Orthorhombic ZrHfGe2 from first principles

This crystal was built from ZrTiGe2 (Pmm2; itself made from TiSi by substitution) by replacing Ti by Hf.

The geometry is from PBE (GPAW, 550 eV cutoff) under symmetry constraints. Values from the machine-learned potential PET-MAD-S 1.6 follow a separate relaxation.

Computing times, on virtual CPUs of a shared server
Method | k-points | One run
PBE (GPAW) | 9×5×7 | 4.9 min on 2 CPUs
PET-MAD-S 1.6 | n/a | under 1 s on 1 CPU
One run is the wall time to compute the 8-atom cell from scratch, at fixed geometry with those k-points, plus any analysis of its bands, orbitals and charges, which differs between methods.

A machine-learned potential finds that this structure, once disturbed, distorts and gains at least 168 meV per atom. The density of states is a broadened average over interpolated bands, and can be 20% or more from the value at the Fermi level itself.

Property | PBE | PET-MAD-S 1.6
Formation energy (eV/atom) | −0.541 | −0.521
Volume per atom (Å³) | 19.18 | 18.74
Density of states within 0.4 eV of E_F (states/eV per atom) | 0.44 | n/a

It has no band gap in PBE, and the states at the Fermi level are mainly Zr d and Hf d.

At 0 K, PET-MAD-S 1.6 finds it unstable, with imaginary vibration at the zone centre (down to 88i cm⁻¹).

Orthorhombic, Pmmn (No. 59, origin choice 1), with a = 3.970 Å, b = 7.630 Å, c = 5.066 Å
Hf 2b (1/2, 0, 0.284)
Ge 4e (0, 0.249, 0.254)
Zr 2a (0, 0, 0.785)